Relaxed structures: CdHg2S2Se

In CdHg2S2Se, every Cd atom was replaced by Mg, Zn or Pb. Each began in the structure of CdHg2S2Se, and the atoms and the lattice relaxed within its symmetry.

CdHg2S2Se (Cmc21), relaxed in SOGGA11 (VASP):
{"group": "Cmc2_1", "cell": {"a": 13.131, "b": 7.578, "c": 7.174}, "sites": [["Cd", "4a", 0, 0.3228, 0.9866], ["Hg", "8b", 0.1707, 0.1636, 0.4993], ["S", "8b", 0.1674, 0.1653, 0.871], ["Se", "4a", 0, 0.333, 0.369]]}

MgHg2S2Se (Cmc21), relaxed in PBEsol (Quantum ESPRESSO):
{"group": "Cmc2_1", "cell": {"a": 12.452, "b": 7.218, "c": 6.823}, "sites": [["Hg", "8b", 0.1695, 0.1663, 0.4983], ["Mg", "4a", 0, 0.32, 0.0166], ["S", "8b", 0.1643, 0.1662, 0.1251], ["Se", "4a", 0, 0.343, 0.6403]]}

MgHg2S2Se (Cmc21), relaxed in r2SCAN (VASP):
{"group": "Cmc2_1", "cell": {"a": 12.515, "b": 7.265, "c": 6.873}, "sites": [["Hg", "8b", 0.1691, 0.1665, 0.4984], ["Mg", "4a", 0, 0.322, 0.0158], ["S", "8b", 0.1627, 0.1677, 0.1242], ["Se", "4a", 0, 0.345, 0.6429]]}

MgHg2S2Se (Cmc21), relaxed in SOGGA11 (VASP):
{"group": "Cmc2_1", "cell": {"a": 12.9, "b": 7.477, "c": 7.064}, "sites": [["Hg", "8b", 0.1687, 0.1654, 0.4998], ["Mg", "4a", 0, 0.3242, 0.0148], ["S", "8b", 0.1623, 0.1697, 0.1242], ["Se", "4a", 0, 0.3436, 0.6409]]}

ZnHg2S2Se (Cmc21), relaxed in PBEsol (Quantum ESPRESSO):
{"group": "Cmc2_1", "cell": {"a": 12.183, "b": 7.1, "c": 6.716}, "sites": [["Hg", "8b", 0.166, 0.1665, 0.4976], ["S", "8b", 0.1583, 0.1734, 0.1187], ["Se", "4a", 0, 0.3552, 0.6535], ["Zn", "4a", 0, 0.3248, 0.0177]]}

ZnHg2S2Se (Cmc21), relaxed in r2SCAN (VASP):
{"group": "Cmc2_1", "cell": {"a": 12.28, "b": 7.158, "c": 6.776}, "sites": [["Hg", "8b", 0.1654, 0.1673, 0.4975], ["S", "8b", 0.1577, 0.1736, 0.1184], ["Se", "4a", 0, 0.3565, 0.6546], ["Zn", "4a", 0, 0.3246, 0.0173]]}

ZnHg2S2Se (Cmc21), relaxed in SOGGA11 (VASP):
{"group": "Cmc2_1", "cell": {"a": 12.682, "b": 7.375, "c": 6.986}, "sites": [["Hg", "8b", 0.1657, 0.1655, 0.4979], ["S", "8b", 0.1578, 0.1754, 0.1193], ["Se", "4a", 0, 0.3524, 0.6522], ["Zn", "4a", 0, 0.3289, 0.0173]]}

PbHg2S2Se (Cmc21), relaxed in PBEsol (Quantum ESPRESSO):
{"group": "Cmc2_1", "cell": {"a": 13.112, "b": 7.901, "c": 6.7}, "sites": [["Hg", "8b", 0.1755, 0.1603, 0.5008], ["Pb", "4a", 0, 0.3176, 0.0439], ["S", "8b", 0.1835, 0.1441, 0.1215], ["Se", "4a", 0, 0.3026, 0.6153]]}

PbHg2S2Se (Cmc21), relaxed in r2SCAN (VASP):
{"group": "Cmc2_1", "cell": {"a": 13.201, "b": 8.014, "c": 6.757}, "sites": [["Hg", "8b", 0.1759, 0.1598, 0.5009], ["Pb", "4a", 0, 0.3182, 0.0437], ["S", "8b", 0.1831, 0.1439, 0.1205], ["Se", "4a", 0, 0.2997, 0.6173]]}

PbHg2S2Se (Cmc21), relaxed in SOGGA11 (VASP):
{"group": "Cmc2_1", "cell": {"a": 13.798, "b": 7.862, "c": 7.307}, "sites": [["Hg", "8b", 0.1759, 0.1591, 0.4968], ["Pb", "4a", 0, 0.3168, 0.9854], ["S", "8b", 0.1812, 0.1539, 0.8613], ["Se", "4a", 0, 0.3082, 0.3945]]}

ZnHg2S2Se (Cmc21), held on the lattice of CdHg2S2Se, relaxed in HSE06 (VASP):
{"group": "Cmc2_1", "cell": {"a": 12.738, "b": 7.353, "c": 6.929}, "sites": [["Hg", "8b", 0.1662, 0.1656, 0.5005], ["S", "8b", 0.1587, 0.1747, 0.8808], ["Se", "4a", 0, 0.3506, 0.3512], ["Zn", "4a", 0, 0.325, 0.9825]]}

ZnHg2S2Se (Cmc21), held on the lattice of CdHg2S2Se, relaxed in PBEsol (Quantum ESPRESSO):
{"group": "Cmc2_1", "cell": {"a": 12.624, "b": 7.286, "c": 6.876}, "sites": [["Hg", "8b", 0.1663, 0.1655, 0.5008], ["S", "8b", 0.158, 0.1755, 0.8815], ["Se", "4a", 0, 0.3521, 0.3495], ["Zn", "4a", 0, 0.3251, 0.9822]]}

ZnHg2S2Se (Cmc21), held on the lattice of CdHg2S2Se, relaxed in r2SCAN (VASP):
{"group": "Cmc2_1", "cell": {"a": 12.732, "b": 7.353, "c": 6.936}, "sites": [["Hg", "8b", 0.1655, 0.1655, 0.4996], ["S", "8b", 0.1573, 0.1762, 0.1178], ["Se", "4a", 0, 0.3535, 0.6515], ["Zn", "4a", 0, 0.3251, 0.0175]]}

ZnHg2S2Se (Cmc21), held on the lattice of CdHg2S2Se, relaxed in SOGGA11 (VASP):
{"group": "Cmc2_1", "cell": {"a": 13.133, "b": 7.58, "c": 7.172}, "sites": [["Hg", "8b", 0.1644, 0.1644, 0.5014], ["S", "8b", 0.1573, 0.1768, 0.8806], ["Se", "4a", 0, 0.3523, 0.349], ["Zn", "4a", 0, 0.3272, 0.9833]]}
